Relaxed structures: Cd6SnS3Se4

Biaxial strain was applied to Cd6SnS3Se4 in the (001) plane. Positive strain is tensile. Indices refer to the conventional cell of the ordered crystal (Cm). The atoms and the rest of the lattice relaxed, so that the only stress is the imposed one.

Cd6SnS3Se4 (Cm), relaxed in r2SCAN (VASP):
{"group": "Cm", "cell": {"a": 17.324, "b": 3.996, "c": 9.772, "beta": 111.98}, "sites": [["Cd", "2a", 0.0719, 0.5, 0.7186], ["Cd", "2a", 0.1455, 0, 0.4254], ["Cd", "2a", 0.2176, 0.5, 0.1576], ["Cd", "2a", 0.3556, 0.5, 0.5703], ["Cd", "2a", 0.428, 0, 0.2934], ["Cd", "2a", 0.4966, 0.5, 0.991], ["S", "2a", 0.2128, 0.5, 0.6283], ["S", "2a", 0.2877, 0, 0.3611], ["S", "2a", 0.4276, 0, 0.78], ["Se", "2a", 0.0008, 0, 0.5059], ["Se", "2a", 0.0721, 0.5, 0.2134], ["Se", "2a", 0.1391, 0, 0.9309], ["Se", "2a", 0.3594, 0.5, 0.0796], ["Sn", "2a", 0.2854, 0, 0.8446]]}

Cd6SnS3Se4 (Cm), -2% biaxial strain in the (001) plane, relaxed in r2SCAN (VASP):
{"group": "Cm", "cell": {"a": 16.978, "b": 3.916, "c": 9.904, "beta": 111.23}, "sites": [["Cd", "2a", 0.0727, 0.5, 0.7184], ["Cd", "2a", 0.1449, 0, 0.4247], ["Cd", "2a", 0.2177, 0.5, 0.1573], ["Cd", "2a", 0.3555, 0.5, 0.5705], ["Cd", "2a", 0.4284, 0, 0.2942], ["Cd", "2a", 0.496, 0.5, 0.9906], ["S", "2a", 0.2124, 0.5, 0.6292], ["S", "2a", 0.2876, 0, 0.3615], ["S", "2a", 0.4282, 0, 0.779], ["Se", "2a", 0.0012, 0, 0.5059], ["Se", "2a", 0.0716, 0.5, 0.2132], ["Se", "2a", 0.1392, 0, 0.9313], ["Se", "2a", 0.3592, 0.5, 0.0794], ["Sn", "2a", 0.2853, 0, 0.8448]]}

Cd6SnS3Se4 (Cm), -2% biaxial strain in the (001) plane, relaxed in PBEsol (VASP):
{"group": "Cm", "cell": {"a": 16.797, "b": 3.879, "c": 9.807, "beta": 111.31}, "sites": [["Cd", "2a", 0.0736, 0.5, 0.7189], ["Cd", "2a", 0.1445, 0, 0.424], ["Cd", "2a", 0.2179, 0.5, 0.1584], ["Cd", "2a", 0.3554, 0.5, 0.571], ["Cd", "2a", 0.4284, 0, 0.2948], ["Cd", "2a", 0.4954, 0.5, 0.9892], ["S", "2a", 0.2121, 0.5, 0.6294], ["S", "2a", 0.2877, 0, 0.3622], ["S", "2a", 0.4287, 0, 0.779], ["Se", "2a", 0.0015, 0, 0.5061], ["Se", "2a", 0.0707, 0.5, 0.2118], ["Se", "2a", 0.1402, 0, 0.9321], ["Se", "2a", 0.3588, 0.5, 0.0784], ["Sn", "2a", 0.2852, 0, 0.8448]]}

Cd6SnS3Se4 (Cm), -1% biaxial strain in the (001) plane, relaxed in r2SCAN (VASP):
{"group": "Cm", "cell": {"a": 17.152, "b": 3.956, "c": 9.836, "beta": 111.61}, "sites": [["Cd", "2a", 0.0723, 0.5, 0.7185], ["Cd", "2a", 0.1452, 0, 0.425], ["Cd", "2a", 0.2176, 0.5, 0.1575], ["Cd", "2a", 0.3556, 0.5, 0.5704], ["Cd", "2a", 0.4282, 0, 0.2938], ["Cd", "2a", 0.4962, 0.5, 0.9908], ["S", "2a", 0.2125, 0.5, 0.6288], ["S", "2a", 0.2877, 0, 0.3613], ["S", "2a", 0.4279, 0, 0.7795], ["Se", "2a", 0.001, 0, 0.5059], ["Se", "2a", 0.0719, 0.5, 0.2132], ["Se", "2a", 0.1392, 0, 0.9311], ["Se", "2a", 0.3593, 0.5, 0.0795], ["Sn", "2a", 0.2853, 0, 0.8447]]}

Cd6SnS3Se4 (Cm), -1% biaxial strain in the (001) plane, relaxed in PBEsol (VASP):
{"group": "Cm", "cell": {"a": 16.969, "b": 3.918, "c": 9.734, "beta": 111.66}, "sites": [["Cd", "2a", 0.0732, 0.5, 0.7188], ["Cd", "2a", 0.1448, 0, 0.4244], ["Cd", "2a", 0.2178, 0.5, 0.1584], ["Cd", "2a", 0.3556, 0.5, 0.571], ["Cd", "2a", 0.4282, 0, 0.2943], ["Cd", "2a", 0.4957, 0.5, 0.9894], ["S", "2a", 0.2124, 0.5, 0.6291], ["S", "2a", 0.2877, 0, 0.3621], ["S", "2a", 0.4284, 0, 0.7795], ["Se", "2a", 0.0013, 0, 0.5059], ["Se", "2a", 0.071, 0.5, 0.212], ["Se", "2a", 0.1401, 0, 0.9318], ["Se", "2a", 0.3588, 0.5, 0.0785], ["Sn", "2a", 0.2851, 0, 0.8448]]}

Cd6SnS3Se4 (Cm), +1% biaxial strain in the (001) plane, relaxed in r2SCAN (VASP):
{"group": "Cm", "cell": {"a": 17.498, "b": 4.036, "c": 9.713, "beta": 112.32}, "sites": [["Cd", "2a", 0.0713, 0.5, 0.7187], ["Cd", "2a", 0.1458, 0, 0.4257], ["Cd", "2a", 0.2175, 0.5, 0.1577], ["Cd", "2a", 0.3557, 0.5, 0.5701], ["Cd", "2a", 0.4277, 0, 0.293], ["Cd", "2a", 0.4969, 0.5, 0.9912], ["S", "2a", 0.2132, 0.5, 0.6279], ["S", "2a", 0.2877, 0, 0.3607], ["S", "2a", 0.4273, 0, 0.7806], ["Se", "2a", 0.0005, 0, 0.506], ["Se", "2a", 0.0724, 0.5, 0.2136], ["Se", "2a", 0.139, 0, 0.9306], ["Se", "2a", 0.3595, 0.5, 0.0797], ["Sn", "2a", 0.2856, 0, 0.8445]]}

Cd6SnS3Se4 (Cm), +1% biaxial strain in the (001) plane, relaxed in PBEsol (VASP):
{"group": "Cm", "cell": {"a": 17.312, "b": 3.998, "c": 9.595, "beta": 112.29}, "sites": [["Cd", "2a", 0.0723, 0.5, 0.719], ["Cd", "2a", 0.1453, 0, 0.4251], ["Cd", "2a", 0.2177, 0.5, 0.1587], ["Cd", "2a", 0.3557, 0.5, 0.5707], ["Cd", "2a", 0.4277, 0, 0.2936], ["Cd", "2a", 0.4962, 0.5, 0.9896], ["S", "2a", 0.2129, 0.5, 0.6284], ["S", "2a", 0.2878, 0, 0.3617], ["S", "2a", 0.4278, 0, 0.7804], ["Se", "2a", 0.0008, 0, 0.5057], ["Se", "2a", 0.0716, 0.5, 0.2124], ["Se", "2a", 0.1401, 0, 0.9314], ["Se", "2a", 0.3589, 0.5, 0.0786], ["Sn", "2a", 0.2851, 0, 0.8446]]}

Cd6SnS3Se4 (Cm), +2% biaxial strain in the (001) plane, relaxed in r2SCAN (VASP):
{"group": "Cm", "cell": {"a": 17.671, "b": 4.076, "c": 9.657, "beta": 112.66}, "sites": [["Cd", "2a", 0.0706, 0.5, 0.7189], ["Cd", "2a", 0.1463, 0, 0.4261], ["Cd", "2a", 0.2173, 0.5, 0.1578], ["Cd", "2a", 0.3557, 0.5, 0.57], ["Cd", "2a", 0.4273, 0, 0.2925], ["Cd", "2a", 0.4973, 0.5, 0.9916], ["S", "2a", 0.2138, 0.5, 0.6275], ["S", "2a", 0.2877, 0, 0.3602], ["S", "2a", 0.4269, 0, 0.7812], ["Se", "2a", 0.0001, 0, 0.506], ["Se", "2a", 0.0727, 0.5, 0.2139], ["Se", "2a", 0.1388, 0, 0.9302], ["Se", "2a", 0.3596, 0.5, 0.0797], ["Sn", "2a", 0.2859, 0, 0.8444]]}

Cd6SnS3Se4 (Cm), +2% biaxial strain in the (001) plane, relaxed in PBEsol (VASP):
{"group": "Cm", "cell": {"a": 17.483, "b": 4.037, "c": 9.53, "beta": 112.58}, "sites": [["Cd", "2a", 0.0716, 0.5, 0.7192], ["Cd", "2a", 0.1457, 0, 0.4254], ["Cd", "2a", 0.2176, 0.5, 0.1589], ["Cd", "2a", 0.3558, 0.5, 0.5706], ["Cd", "2a", 0.4274, 0, 0.2932], ["Cd", "2a", 0.4965, 0.5, 0.9898], ["S", "2a", 0.2133, 0.5, 0.6281], ["S", "2a", 0.2878, 0, 0.3615], ["S", "2a", 0.4275, 0, 0.7809], ["Se", "2a", 0.0005, 0, 0.5055], ["Se", "2a", 0.0719, 0.5, 0.2126], ["Se", "2a", 0.1402, 0, 0.9311], ["Se", "2a", 0.359, 0.5, 0.0787], ["Sn", "2a", 0.2851, 0, 0.8444]]}

Cd6SnS3Se4 (Cm), +2% biaxial strain in the (001) plane, other dimensions held, relaxed in r2SCAN (VASP):
{"group": "Cm", "cell": {"a": 17.671, "b": 4.076, "c": 9.8, "beta": 112.38}, "sites": [["Cd", "2a", 0.0698, 0.5, 0.7192], ["Cd", "2a", 0.1466, 0, 0.426], ["Cd", "2a", 0.2175, 0.5, 0.1581], ["Cd", "2a", 0.3556, 0.5, 0.5697], ["Cd", "2a", 0.4273, 0, 0.2926], ["Cd", "2a", 0.4975, 0.5, 0.9922], ["S", "2a", 0.2144, 0.5, 0.627], ["S", "2a", 0.2879, 0, 0.3593], ["S", "2a", 0.4264, 0, 0.7812], ["Se", "2a", 0, 0, 0.5065], ["Se", "2a", 0.0732, 0.5, 0.215], ["Se", "2a", 0.1378, 0, 0.9294], ["Se", "2a", 0.3599, 0.5, 0.08], ["Sn", "2a", 0.2861, 0, 0.8438]]}

Cd6SnS3Se4 (Cm), +2% biaxial strain in the (001) plane, other dimensions held, relaxed in PBEsol (VASP):
{"group": "Cm", "cell": {"a": 17.483, "b": 4.037, "c": 9.69, "beta": 112.38}, "sites": [["Cd", "2a", 0.071, 0.5, 0.7192], ["Cd", "2a", 0.146, 0, 0.4255], ["Cd", "2a", 0.2177, 0.5, 0.1589], ["Cd", "2a", 0.3556, 0.5, 0.5705], ["Cd", "2a", 0.4274, 0, 0.2933], ["Cd", "2a", 0.4966, 0.5, 0.9903], ["S", "2a", 0.2138, 0.5, 0.6279], ["S", "2a", 0.2879, 0, 0.3608], ["S", "2a", 0.4273, 0, 0.781], ["Se", "2a", 0.0004, 0, 0.5059], ["Se", "2a", 0.0724, 0.5, 0.2135], ["Se", "2a", 0.1393, 0, 0.9301], ["Se", "2a", 0.3592, 0.5, 0.079], ["Sn", "2a", 0.2854, 0, 0.8442]]}
